Computed properties of MnCu4ZnAl2 (P4/mmm)

The starting structure is a calculated one from the Open Quantum Materials Database.

VASP relaxed the cell in PBEsol, with PBE PAW potentials (Al, Mn_pv, Cu, Zn), a 500 eV cutoff, Gaussian smearing of 0.1 eV. That geometry also served for r2SCAN (GPAW). A copy was also relaxed with the machine-learned potential PET-OMat-S.

Computing times, on virtual CPUs of a shared Intel Xeon server
Method | k-points | One run
PBEsol (VASP) | 9×9×6 | not given
r2SCAN (GPAW) | 9×9×6 | 4.2 min on 8 CPUs
MS0 (VASP) | 9×9×6 | not given
PET-OMat-S | n/a | under 1 s on 1 CPU
PBEsol+DMFT (w2dynamics) | 10×10×6 | not given
One run is the wall time to compute the 8-atom cell from scratch, at fixed geometry with those k-points, plus any analysis of its bands, orbitals and charges, which differs between methods. DMFT's k-points and times are for primitive cells, which can have fewer atoms, and one run covers its bands and all the iterations of its loop.

The formation energy's elemental references include antiferromagnetic fcc Mn. The density of states is a broadened average over interpolated bands, and can be 20% or more from the value at the Fermi level itself. Bulk MnCu4ZnAl2 was computed with parallel spins. At its relaxed geometry under PBEsol, one antiparallel start ends about 105 meV per magnetic atom higher, and no other order was tried. The k-mesh alone can make changes of about 3% in the density of states, so its trend here is hardly resolved.

The crystal is tetragonal (P4/mmm). Its primitive cell in POSCAR format:
MnCu4ZnAl2
1.0
3.9269 0 0
0 3.9269 0
0 0 6.506
Al Mn Cu Zn
2 1 4 1
Direct
0 0 0.5
0.5 0.5 0
0 0 0
0 0.5 0.2522
0 0.5 0.7478
0.5 0 0.2522
0.5 0 0.7478
0.5 0.5 0.5

Property | PBEsol | PET-OMat-S | r2SCAN
Formation energy (eV/atom) | −0.128 | −0.149 | n/a
Spin moment per atom (μB) | 0.39 | n/a | 0.46
Volume per atom (Å³) | 12.54 | 13.03 | n/a
Bulk modulus (GPa) | n/a | 120 | n/a
Density of states within 0.4 eV of E_F (states/eV per atom) | 0.38 | n/a | 0.32

It has no band gap in PBEsol, and the states at the Fermi level are mainly Mn d and Cu d. Dynamical mean-field theory (PBEsol+DMFT in w2dynamics; U = 6 eV and J = 0.76 eV on Mn d) describes the paramagnet at 600 K. Such results depend on U and J. The paramagnet is a bad metal, in which d electrons of Mn scatter too strongly to form quasiparticles, so it has no mass enhancement. It has unscreened d moments of up to 3.1 μB.

At 0 K, PET-OMat-S finds no imaginary vibration in a supercell of 64 atoms.